Relaxed structures: GaAlNP

Hydrostatic pressure was applied to GaAlNP. The atoms and the lattice relaxed at each pressure.

GaAlNP (R3m), relaxed in WC (Quantum ESPRESSO):
{"group": "R3m", "cell": {"a": 3.507, "c": 17.438}, "sites": [["Al", "3a", 0, 0, 0.5147], ["Ga", "3a", 0, 0, 0.9894], ["N", "3a", 0, 0, 0.6228], ["P", "3a", 0, 0, 0.123]]}

GaAlNP (R3m), relaxed in TPSS (VASP):
{"group": "R3m", "cell": {"a": 3.536, "c": 17.452}, "sites": [["Al", "3a", 0, 0, 0.5145], ["Ga", "3a", 0, 0, 0.9895], ["N", "3a", 0, 0, 0.6224], ["P", "3a", 0, 0, 0.1237]]}

GaAlNP (R3m), relaxed in SCAN+rVV10 (VASP):
{"group": "R3m", "cell": {"a": 3.507, "c": 17.336}, "sites": [["Al", "3a", 0, 0, 0.4858], ["Ga", "3a", 0, 0, 0.01], ["N", "3a", 0, 0, 0.3777], ["P", "3a", 0, 0, 0.8765]]}

GaAlNP (R3m), at 2 GPa, relaxed in r2SCAN (VASP):
{"group": "R3m", "cell": {"a": 3.497, "c": 17.284}, "sites": [["Al", "3a", 0, 0, 0.5142], ["Ga", "3a", 0, 0, 0.9898], ["N", "3a", 0, 0, 0.6225], ["P", "3a", 0, 0, 0.1235]]}

GaAlNP (R3m), at 2 GPa, relaxed in PBEsol (VASP):
{"group": "R3m", "cell": {"a": 3.48, "c": 17.361}, "sites": [["Al", "3a", 0, 0, 0.485], ["Ga", "3a", 0, 0, 0.0107], ["N", "3a", 0, 0, 0.3769], ["P", "3a", 0, 0, 0.8774]]}

GaAlNP (R3m), at 2 GPa, relaxed in TPSS (VASP):
{"group": "R3m", "cell": {"a": 3.511, "c": 17.376}, "sites": [["Al", "3a", 0, 0, 0.4854], ["Ga", "3a", 0, 0, 0.0106], ["N", "3a", 0, 0, 0.3774], ["P", "3a", 0, 0, 0.8767]]}

GaAlNP (R3m), at 2 GPa, relaxed in SCAN+rVV10 (VASP):
{"group": "R3m", "cell": {"a": 3.486, "c": 17.256}, "sites": [["Al", "3a", 0, 0, 0.5144], ["Ga", "3a", 0, 0, 0.9898], ["N", "3a", 0, 0, 0.6226], ["P", "3a", 0, 0, 0.1233]]}

GaAlNP (R3m), at 2 GPa, relaxed in HSE06 (VASP):
{"group": "R3m", "cell": {"a": 3.488, "c": 17.311}, "sites": [["Al", "3a", 0, 0, 0.4854], ["Ga", "3a", 0, 0, 0.0105], ["N", "3a", 0, 0, 0.3774], ["P", "3a", 0, 0, 0.8767]]}

GaAlNP (R3m), at 2 GPa, relaxed in LDA (SIESTA):
{"group": "R3m", "cell": {"a": 3.463, "c": 17.279}, "sites": [["Al", "3a", 0, 0, 0.4851], ["Ga", "3a", 0, 0, 0.0107], ["N", "3a", 0, 0, 0.377], ["P", "3a", 0, 0, 0.8772]]}

GaAlNP (R3m), at 4 GPa, relaxed in r2SCAN (VASP):
{"group": "R3m", "cell": {"a": 3.475, "c": 17.219}, "sites": [["Al", "3a", 0, 0, 0.4856], ["Ga", "3a", 0, 0, 0.0102], ["N", "3a", 0, 0, 0.3773], ["P", "3a", 0, 0, 0.8768]]}

GaAlNP (R3m), at 4 GPa, relaxed in PBEsol (VASP):
{"group": "R3m", "cell": {"a": 3.457, "c": 17.295}, "sites": [["Al", "3a", 0, 0, 0.4849], ["Ga", "3a", 0, 0, 0.0108], ["N", "3a", 0, 0, 0.3767], ["P", "3a", 0, 0, 0.8777]]}

GaAlNP (R3m), at 4 GPa, relaxed in TPSS (VASP):
{"group": "R3m", "cell": {"a": 3.488, "c": 17.307}, "sites": [["Al", "3a", 0, 0, 0.5147], ["Ga", "3a", 0, 0, 0.9894], ["N", "3a", 0, 0, 0.6228], ["P", "3a", 0, 0, 0.1231]]}

GaAlNP (R3m), at 4 GPa, relaxed in SCAN+rVV10 (VASP):
{"group": "R3m", "cell": {"a": 3.465, "c": 17.19}, "sites": [["Al", "3a", 0, 0, 0.5145], ["Ga", "3a", 0, 0, 0.9896], ["N", "3a", 0, 0, 0.6228], ["P", "3a", 0, 0, 0.123]]}

GaAlNP (R3m), at 4 GPa, relaxed in HSE06 (VASP):
{"group": "R3m", "cell": {"a": 3.467, "c": 17.246}, "sites": [["Al", "3a", 0, 0, 0.4853], ["Ga", "3a", 0, 0, 0.0106], ["N", "3a", 0, 0, 0.3772], ["P", "3a", 0, 0, 0.8769]]}

GaAlNP (R3m), at 4 GPa, relaxed in LDA (SIESTA):
{"group": "R3m", "cell": {"a": 3.441, "c": 17.215}, "sites": [["Al", "3a", 0, 0, 0.485], ["Ga", "3a", 0, 0, 0.0108], ["N", "3a", 0, 0, 0.3768], ["P", "3a", 0, 0, 0.8774]]}

GaAlNP (R3m), at 6 GPa, relaxed in r2SCAN (VASP):
{"group": "R3m", "cell": {"a": 3.456, "c": 17.157}, "sites": [["Al", "3a", 0, 0, 0.4855], ["Ga", "3a", 0, 0, 0.0103], ["N", "3a", 0, 0, 0.3772], ["P", "3a", 0, 0, 0.877]]}

GaAlNP (R3m), at 6 GPa, relaxed in PBEsol (VASP):
{"group": "R3m", "cell": {"a": 3.437, "c": 17.235}, "sites": [["Al", "3a", 0, 0, 0.5153], ["Ga", "3a", 0, 0, 0.9892], ["N", "3a", 0, 0, 0.6235], ["P", "3a", 0, 0, 0.1221]]}

GaAlNP (R3m), at 6 GPa, relaxed in WC (Quantum ESPRESSO):
{"group": "R3m", "cell": {"a": 3.441, "c": 17.238}, "sites": [["Al", "3a", 0, 0, 0.5151], ["Ga", "3a", 0, 0, 0.9892], ["N", "3a", 0, 0, 0.6234], ["P", "3a", 0, 0, 0.1222]]}

GaAlNP (R3m), at 6 GPa, relaxed in TPSS (VASP):
{"group": "R3m", "cell": {"a": 3.467, "c": 17.243}, "sites": [["Al", "3a", 0, 0, 0.4851], ["Ga", "3a", 0, 0, 0.0106], ["N", "3a", 0, 0, 0.377], ["P", "3a", 0, 0, 0.8772]]}

GaAlNP (R3m), at 6 GPa, relaxed in SCAN+rVV10 (VASP):
{"group": "R3m", "cell": {"a": 3.446, "c": 17.13}, "sites": [["Al", "3a", 0, 0, 0.5146], ["Ga", "3a", 0, 0, 0.9896], ["N", "3a", 0, 0, 0.6229], ["P", "3a", 0, 0, 0.1228]]}

GaAlNP (R3m), at 6 GPa, relaxed in HSE06 (VASP):
{"group": "R3m", "cell": {"a": 3.448, "c": 17.185}, "sites": [["Al", "3a", 0, 0, 0.4852], ["Ga", "3a", 0, 0, 0.0106], ["N", "3a", 0, 0, 0.377], ["P", "3a", 0, 0, 0.8771]]}

GaAlNP (R3m), at 6 GPa, relaxed in LDA (SIESTA):
{"group": "R3m", "cell": {"a": 3.421, "c": 17.155}, "sites": [["Al", "3a", 0, 0, 0.5151], ["Ga", "3a", 0, 0, 0.9892], ["N", "3a", 0, 0, 0.6233], ["P", "3a", 0, 0, 0.1223]]}
